SrNiZn2 (R3m)

This crystal was built from SrNiCu2 (R3m) by replacing Cu by Zn.

How was it computed?
We optimised the atoms and lattice with plane-wave r2SCAN in our DFT code, keeping the symmetry. For comparison we relaxed it with the hybrid HSE06 (our DFT code), PBEsol (our DFT code) and the machine-learned potential PET-OMat-S.

Computing times, on virtual CPUs of a shared AMD EPYC server
Method | k-points | One run
r2SCAN (our DFT code) | 11×11×11 | 79 s on 1 CPU
PBEsol (our DFT code) | 11×11×11 | 44 s on 1 CPU
LAK (VASP) | 11×11×11 | not given
HSE06 (our DFT code) | 9×9×9 | 71 s on 6 CPUs
PET-OMat-S | n/a | under 1 s on 1 CPU
One run is the wall time to compute the 4-atom cell from scratch, at fixed geometry with those k-points, plus any analysis of its bands, orbitals and charges, which differs between methods.

The properties listed below are for a state with no moment on Ni. HSE06 tends to make a metal's bands too wide and its moments too large, so a GGA is often nearer to measurement. The density of states is a broadened average over interpolated bands, and can be 20% or more from the value at the Fermi level itself.

Where are the atoms?
data_SrNiZn2
_symmetry_space_group_name_H-M 'R3m'
_symmetry_Int_Tables_number 160
_cell_length_a 4.238
_cell_length_b 4.238
_cell_length_c 16.086
_cell_angle_alpha 90
_cell_angle_beta 90
_cell_angle_gamma 120
loop_
_atom_site_label
_atom_site_fract_x
_atom_site_fract_y
_atom_site_fract_z
Ni1 0 0 0.8163
Zn1 0 0 0.4884
Zn2 0 0 0.1903
Sr1 0 0 0.0023

What is known of its stability?
At 0 K, r2SCAN finds no imaginary vibration at the zone centre.

What does the calculation predict?
Formation energy (eV/atom): r2SCAN gives −0.227, HSE06 gives −0.202, PBEsol gives −0.208, PET-OMat-S gives −0.238
Volume per atom (Å³): r2SCAN gives 20.85, HSE06 gives 21.51, PBEsol gives 20.32, PET-OMat-S gives 21.47
Bulk modulus (GPa): PBEsol gives 58, PET-OMat-S gives 47
Density of states at E_F (states/eV per atom): r2SCAN gives 0.52, HSE06 gives 0.43, PBEsol gives 0.55
Shear modulus (GPa): PBEsol gives 24, PET-OMat-S gives 20
Debye temperature from elasticity (K): PBEsol gives 253, PET-OMat-S gives 232
Highest phonon at Γ (cm⁻¹): r2SCAN gives 230, HSE06 gives 218, PBEsol gives 235, PET-OMat-S gives 217

It has no band gap in r2SCAN. It has none in HSE06 either.